Relaxed structures: WS3

One point defect at a time was put into WS3: W vacancy; S-on-W antisite. The perfect cell has 32 atoms. Its lattice was held, and the atoms relaxed.

WS3 (P4/ncc), relaxed in PBE (VASP):
{"group": "P4/ncc", "origin": 2, "cell": {"a": 5.849, "c": 12.98}, "sites": [["S", "4c", 0.25, 0.25, 0.0369], ["S", "8f", 0.1091, 0.6091, 0.25], ["W", "4c", 0.25, 0.25, 0.2003]]}

A neutral W vacancy in WS3 (P4/ncc), 32-atom cell, relaxed in PBE (VASP):
{"group": "I4", "cell": {"a": 8.271, "c": 25.959}, "sites": [["S", "2a", 0, 0, 0.0166], ["S", "2a", 0, 0, 0.3737], ["S", "2a", 0, 0, 0.5175], ["S", "2a", 0, 0, 0.7648], ["S", "4b", 0, 0.5, 0.2301], ["S", "4b", 0, 0.5, 0.4778], ["S", "8c", 0.109, 0.7501, 0.1234], ["S", "8c", 0.1093, 0.7498, 0.6236], ["S", "8c", 0.1149, 0.266, 0.3622], ["S", "8c", 0.1152, 0.2463, 0.873], ["W", "2a", 0, 0, 0.0984], ["W", "2a", 0, 0, 0.5991], ["W", "2a", 0, 0, 0.8465], ["W", "4b", 0, 0.5, 0.1483], ["W", "4b", 0, 0.5, 0.396]]}

A neutral S-on-W antisite in WS3 (P4/ncc), 32-atom cell, spin-polarized, relaxed in PBE (VASP):
{"group": "I4", "cell": {"a": 8.271, "c": 25.959}, "sites": [["S", "2a", 0, 0, 0.0169], ["S", "2a", 0, 0, 0.2531], ["S", "2a", 0, 0, 0.3255], ["S", "2a", 0, 0, 0.5175], ["S", "2a", 0, 0, 0.7689], ["S", "4b", 0, 0.5, 0.2304], ["S", "4b", 0, 0.5, 0.4861], ["S", "8c", 0.1091, 0.7498, 0.6238], ["S", "8c", 0.1092, 0.7504, 0.1239], ["S", "8c", 0.115, 0.2469, 0.877], ["S", "8c", 0.1188, 0.2547, 0.3831], ["W", "2a", 0, 0, 0.0986], ["W", "2a", 0, 0, 0.5991], ["W", "2a", 0, 0, 0.8508], ["W", "4b", 0, 0.5, 0.1486], ["W", "4b", 0, 0.5, 0.4043]]}
